Trigonal Pb5S2Se3 from first principles

Pb5S2Se3 was built from Sn5S2Se3 (R-3m; itself made from SnSe by substitution) by replacing Sn by Pb.

We optimised the atoms and lattice with plane-wave PBE in VASP, keeping the symmetry. For comparison we relaxed it with the machine-learned potential PET-OMat-S and r2SCAN (VASP).

Computing times, on virtual CPUs of a shared server
Method | k-points | One run
PBE (VASP) | 7×7×7 | 4 min on 2 CPUs
r2SCAN (VASP) | 7×7×7 | 3.4 min on 4 CPUs
PET-OMat-S | n/a | under 1 s on 1 CPU
One run is the wall time to compute the 10-atom cell from scratch, at fixed geometry with those k-points, plus any analysis of its bands, orbitals and charges, which differs between methods.

Spin-orbit coupling is left out of the properties listed below, though the crystal holds Pb. The formation energy's elemental references include the S8 molecule.

data_Pb5S2Se3
_symmetry_space_group_name_H-M 'R-3m'
_symmetry_Int_Tables_number 166
_cell_length_a 4.335
_cell_length_b 4.335
_cell_length_c 53.115
_cell_angle_alpha 90
_cell_angle_beta 90
_cell_angle_gamma 120
loop_
_atom_site_label
_atom_site_fract_x
_atom_site_fract_y
_atom_site_fract_z
S1 0 0 0.1986
Se1 0 0 0
Se2 0 0 0.4019
Pb1 0 0 0.299
Pb2 0 0 0.103
Pb3 0 0 0.5

Property | Method and value
Band gap (eV) | PBE gives 0.44, r2SCAN gives 0.64
Formation energy (eV/atom) | PBE gives −0.557, PET-OMat-S gives −0.558, r2SCAN gives −0.697
Volume per atom (Å³) | PBE gives 28.82, PET-OMat-S gives 28.81, r2SCAN gives 28.08
Bulk modulus (GPa) | PET-OMat-S gives 47

In PBE the gap is direct; the valence edge is mainly Se p and Pb s; the conduction edge is mainly Pb p.

At 0 K, PET-OMat-S finds no imaginary vibration in a supercell of 40 atoms.